Relaxed structures: InGa4As4Sb

Films of InGa4As4Sb with (100) faces were cut to different thicknesses. Each has the bulk's composition, and bare surfaces. Indices refer to the conventional cell of the ordered crystal (Imm2). On the tetragonal axes of the simpler crystal in which Ga and In aren't told apart, (100) is of the type {100}. The in-plane lattice was held at the bulk's, and all atoms relaxed.

InGa4As4Sb (Imm2), relaxed in HSE06:
{"group": "Imm2", "cell": {"a": 4.143, "b": 4.144, "c": 29.323}, "sites": [["As", "2b", 0, 0.5, 0.1457], ["As", "2b", 0, 0.5, 0.3483], ["As", "2b", 0, 0.5, 0.5514], ["As", "2b", 0, 0.5, 0.9575], ["Ga", "2a", 0, 0, 0.0042], ["Ga", "2a", 0, 0, 0.1929], ["Ga", "2a", 0, 0, 0.5985], ["Ga", "2a", 0, 0, 0.8014], ["In", "2a", 0, 0, 0.4029], ["Sb", "2b", 0, 0.5, 0.7472]]}

The (100) surface of InGa4As4Sb (Imm2), 4.1 Å film, relaxed in HSE06:
20
Lattice="29.3245 0 0 0 4.1427 0 0 0 15.0646" pbc="T T F"
Sb 7.681 0 5.742
As 1.524 0 5.873
As 24.993 0 6.362
As 13.45 0 6.649
As 19.425 0 6.639
In 2.684 2.071 6.899
Ga 8.704 2.071 6.948
Ga 26.081 2.071 7.148
Ga 29.039 0 7.447
Ga 5.711 0 7.457
Ga 14.377 2.071 7.618
Ga 20.373 2.071 7.608
Ga 11.418 0 7.917
Ga 23.366 0 8.117
In 17.346 0 8.165
As 4.763 2.071 8.425
As 28.112 2.071 8.415
As 10.331 2.071 8.703
As 16.186 2.071 9.192
Sb 22.344 2.071 9.322

The (100) surface of InGa4As4Sb (Imm2), 4.1 Å film, relaxed in PBEsol:
20
Lattice="29.1748 0 0 0 4.13 0 0 0 15.0646" pbc="T T F"
Sb 7.664 0 5.762
As 1.497 0 5.877
As 24.89 0 6.341
As 13.379 0 6.61
As 19.328 0 6.638
In 2.653 2.065 6.915
Ga 8.663 2.065 6.984
Ga 25.952 2.065 7.164
Ga 5.675 0 7.446
Ga 28.879 0 7.468
Ga 14.292 2.065 7.596
Ga 20.263 2.065 7.619
Ga 11.364 0 7.901
In 17.241 0 8.149
Ga 23.25 0 8.08
As 4.74 2.065 8.426
As 27.967 2.065 8.455
As 10.302 2.065 8.723
As 16.084 2.065 9.188
Sb 22.252 2.065 9.303

The (100) surface of InGa4As4Sb (Imm2), 4.1 Å film, relaxed in r2SCAN:
20
Lattice="29.2744 0 0 0 4.1353 0 0 0 15.0646" pbc="T T F"
Sb 7.671 0 5.752
As 1.516 0 5.881
As 24.954 0 6.368
As 19.4 0 6.637
As 13.424 0 6.656
In 2.677 2.068 6.91
Ga 8.688 2.068 6.956
Ga 26.035 2.068 7.149
Ga 28.986 0 7.449
Ga 5.701 0 7.46
Ga 14.349 2.068 7.616
Ga 20.338 2.068 7.605
Ga 11.397 0 7.916
Ga 23.325 0 8.109
In 17.315 0 8.155
As 4.763 2.068 8.428
As 28.061 2.068 8.409
As 10.317 2.068 8.697
As 16.154 2.068 9.184
Sb 22.309 2.068 9.312

The (100) surface of InGa4As4Sb (Imm2), 6.2 Å film, relaxed in HSE06:
30
Lattice="29.3245 0 0 0 4.1427 0 0 0 17.1292" pbc="T T F"
Sb 7.371 0 6.148
As 19.058 0 6.201
As 1.251 0 6.283
As 13.113 0 6.328
As 25.049 0 6.328
In 2.692 2.071 6.835
Ga 20.249 2.071 6.822
Ga 8.737 2.071 6.902
Ga 14.314 2.071 6.914
Ga 26.251 2.071 6.916
Ga 0.193 0 8.565
Ga 6.134 0 8.565
Ga 11.976 0 8.565
In 17.777 0 8.565
Ga 23.916 0 8.565
As 4.694 2.071 8.565
As 10.541 2.071 8.565
As 16.135 2.071 8.565
Sb 22.259 2.071 8.565
As 28.078 2.071 8.565
Ga 8.737 2.071 10.227
Ga 14.314 2.071 10.215
Ga 26.251 2.071 10.213
In 2.692 2.071 10.294
Ga 20.249 2.071 10.307
As 1.251 0 10.846
As 13.113 0 10.801
As 25.049 0 10.802
As 19.058 0 10.928
Sb 7.371 0 10.982

The (100) surface of InGa4As4Sb (Imm2), 6.2 Å film, relaxed in PBEsol:
30
Lattice="29.1748 0 0 0 4.13 0 0 0 17.1292" pbc="T T F"
Sb 7.327 0 6.148
As 18.955 0 6.201
As 1.231 0 6.282
As 13.031 0 6.326
As 24.916 0 6.325
Ga 20.138 2.065 6.846
In 2.674 2.065 6.854
Ga 8.684 2.065 6.921
Ga 14.227 2.065 6.931
Ga 26.113 2.065 6.931
Ga 0.212 0 8.565
Ga 6.128 0 8.565
Ga 11.933 0 8.565
In 17.703 0 8.565
Ga 23.822 0 8.565
As 4.689 2.065 8.565
As 10.497 2.065 8.565
As 16.055 2.065 8.565
Sb 22.162 2.065 8.565
As 27.947 2.065 8.565
Ga 8.684 2.065 10.208
Ga 14.227 2.065 10.198
Ga 26.113 2.065 10.198
In 2.674 2.065 10.275
Ga 20.138 2.065 10.283
As 1.231 0 10.847
As 13.031 0 10.803
As 24.916 0 10.804
As 18.955 0 10.928
Sb 7.327 0 10.981

The (100) surface of InGa4As4Sb (Imm2), 6.2 Å film, relaxed in r2SCAN:
30
Lattice="29.2744 0 0 0 4.1353 0 0 0 17.1292" pbc="T T F"
Sb 7.366 0 6.148
As 19.028 0 6.202
As 1.239 0 6.287
As 13.085 0 6.332
As 25.011 0 6.332
In 2.687 2.068 6.834
Ga 20.212 2.068 6.825
Ga 8.727 2.068 6.903
Ga 14.281 2.068 6.916
Ga 26.208 2.068 6.917
Ga 0.191 0 8.565
Ga 6.132 0 8.565
Ga 11.955 0 8.565
In 17.745 0 8.565
Ga 23.881 0 8.565
As 4.695 2.068 8.565
As 10.521 2.068 8.565
As 16.096 2.068 8.565
Sb 22.223 2.068 8.565
As 28.028 2.068 8.565
Ga 8.727 2.068 10.226
Ga 14.281 2.068 10.213
Ga 26.208 2.068 10.212
In 2.687 2.068 10.295
Ga 20.212 2.068 10.305
As 1.239 0 10.842
As 13.085 0 10.797
As 25.011 0 10.797
As 19.028 0 10.927
Sb 7.366 0 10.981

The (100) surface of InGa4As4Sb (Imm2), 8.3 Å film, relaxed in HSE06:
40
Lattice="29.3245 0 0 0 4.1427 0 0 0 19.1938" pbc="T T F"
As 18.938 0 6.136
As 1.286 0 6.156
Sb 7.514 0 6.19
As 25.025 0 6.164
As 13.101 0 6.506
Ga 20.108 2.071 6.8
In 2.641 2.071 6.909
Ga 26.162 2.071 6.875
Ga 8.757 2.071 7.149
Ga 14.252 2.071 7.191
Ga 0.065 0 8.299
Ga 23.744 0 8.277
Ga 6.05 0 8.429
In 17.687 0 8.478
Sb 22.136 2.071 8.472
As 27.992 2.071 8.475
As 4.649 2.071 8.566
Ga 11.891 0 8.663
As 10.494 2.071 8.842
As 16.092 2.071 8.776
As 1.429 0 10.418
As 25.156 0 10.352
Ga 26.554 2.071 10.53
As 19.311 0 10.628
Sb 7.473 0 10.722
As 13.329 0 10.719
In 3.025 2.071 10.716
Ga 20.712 2.071 10.765
Ga 9.081 2.071 10.917
Ga 14.727 2.071 10.895
Ga 23.419 0 12.045
Ga 28.914 0 12.003
Ga 11.5 0 12.319
In 17.303 0 12.285
Ga 5.446 0 12.393
As 27.763 2.071 12.688
As 10.362 2.071 13.03
As 15.948 2.071 13.038
Sb 22.176 2.071 13.004
As 4.276 2.071 13.058

The (100) surface of InGa4As4Sb (Imm2), 8.3 Å film, relaxed in PBEsol:
40
Lattice="29.1748 0 0 0 4.13 0 0 0 19.1938" pbc="T T F"
As 18.826 0 6.148
As 1.271 0 6.155
Sb 7.485 0 6.193
As 24.886 0 6.164
As 13.026 0 6.518
Ga 19.987 2.065 6.829
In 2.619 2.065 6.937
Ga 26.014 2.065 6.892
Ga 8.711 2.065 7.173
Ga 14.169 2.065 7.219
Ga 0.068 0 8.297
Ga 23.629 0 8.281
Ga 6.038 0 8.43
In 17.607 0 8.497
Sb 22.027 2.065 8.477
As 27.853 2.065 8.473
As 4.645 2.065 8.565
Ga 11.838 0 8.677
As 16.012 2.065 8.792
As 10.449 2.065 8.854
As 25.037 0 10.34
As 1.424 0 10.402
Ga 26.425 2.065 10.517
As 19.233 0 10.629
Sb 7.439 0 10.717
As 13.266 0 10.721
In 3.02 2.065 10.696
Ga 20.626 2.065 10.764
Ga 9.042 2.065 10.913
Ga 14.655 2.065 10.897
Ga 23.298 0 12.02
Ga 28.756 0 11.974
Ga 11.427 0 12.302
In 17.206 0 12.256
Ga 5.4 0 12.365
As 27.613 2.065 12.676
As 4.239 2.065 13.046
As 10.298 2.065 13.029
As 15.858 2.065 13.038
Sb 22.072 2.065 13.001

The (100) surface of InGa4As4Sb (Imm2), 8.3 Å film, relaxed in r2SCAN:
40
Lattice="29.2744 0 0 0 4.1353 0 0 0 19.1938" pbc="T T F"
As 18.902 0 6.143
As 1.27 0 6.16
Sb 7.511 0 6.196
As 24.982 0 6.171
As 13.075 0 6.521
Ga 20.067 2.068 6.8
In 2.634 2.068 6.906
Ga 26.118 2.068 6.872
Ga 8.752 2.068 7.151
Ga 14.224 2.068 7.197
Ga 0.06 0 8.3
Ga 23.707 0 8.281
Ga 6.049 0 8.435
In 17.659 0 8.489
Sb 22.099 2.068 8.462
As 27.941 2.068 8.468
As 4.65 2.068 8.557
Ga 11.872 0 8.675
As 10.479 2.068 8.843
As 16.057 2.068 8.779
As 1.419 0 10.414
As 25.116 0 10.351
Ga 26.509 2.068 10.519
As 19.288 0 10.636
Sb 7.462 0 10.731
As 13.304 0 10.726
In 3.021 2.068 10.705
Ga 20.686 2.068 10.759
Ga 9.07 2.068 10.913
Ga 14.697 2.068 10.893
Ga 23.389 0 12.042
Ga 28.861 0 11.997
Ga 11.48 0 12.322
In 17.272 0 12.288
Ga 5.43 0 12.394
As 27.712 2.068 12.673
As 10.345 2.068 13.022
As 15.907 2.068 13.034
Sb 22.149 2.068 12.997
As 4.265 2.068 13.051
